Relaxed structures: Mg2ZnO3

In Mg2ZnO3, a fraction x of the Zn atoms was replaced by Cd. Every composition used one cell of 12 atoms with 2 of these sites, and the atoms and the lattice relaxed.

Mg2CdO3 (Immm), relaxed in PBEsol (VASP):
{"group": "Immm", "cell": {"a": 3.086, "b": 4.448, "c": 9.378}, "sites": [["Cd", "2a", 0, 0, 0], ["Mg", "4i", 0, 0, 0.3319], ["O", "2d", 0, 0.5, 0], ["O", "4j", 0, 0.5, 0.3145]]}
